NbRuCo2 (Amm2)

NbRuCo2 was modelled from NbIrCo2 (Amm2) by replacing Ir by Ru.

Method
VASP relaxed the cell in PBEsol, with PBE PAW potentials (Co, Nb_sv, Ru_pv), a 450 eV cutoff, Gaussian smearing of 0.1 eV. A copy was also relaxed with the machine-learned potential PET-OMat-S and r2SCAN (GPAW).

Computing times, on virtual CPUs of a shared Intel Xeon server
Method | k-points | One run
PBEsol (VASP) | 9×8×8 | not given
r2SCAN-L (VASP) | 9×8×8 | not given
r2SCAN (GPAW) | 9×8×8 | 4.3 min on 8 CPUs
PET-OMat-S | n/a | under 1 s on 1 CPU
One run is the wall time to compute the 8-atom cell from scratch, at fixed geometry with those k-points, plus any analysis of its bands, orbitals and charges, which differs between methods.

The properties listed below are for a state with no moment on Co. The density of states is a broadened average over interpolated bands, and can be 20% or more from the value at the Fermi level itself.

Structure
{"space_group": "Amm2 (No. 38)", "abc_angstrom": [4.192, 5.265, 9.095], "angles": [90, 90, 90], "sites": [["Co", "2a", 0, 0, 0.4876], ["Co", "2b", 0.5, 0, 0.1667], ["Co", "4d", 0, 0.2369, 0.2453], ["Nb", "2a", 0, 0, 0.0004], ["Nb", "2b", 0.5, 0, 0.6571], ["Ru", "4e", 0.5, 0.2435, 0.4038]]}

Stability
At 0 K, PET-OMat-S finds no imaginary vibration in a supercell of 64 atoms.

Properties
Property | Method and value
Formation energy (eV/atom) | PBEsol gives −0.150, PET-OMat-S gives −0.116, r2SCAN gives −0.020
Volume per atom (Å³) | PBEsol gives 12.55, PET-OMat-S gives 13.11, r2SCAN gives 12.79
Bulk modulus (GPa) | PET-OMat-S gives 223
Density of states at E_F (states/eV per atom) | PBEsol gives 1.15, r2SCAN gives 0.99

It has no band gap in PBEsol, and the states at the Fermi level are mainly Co d and Ru d.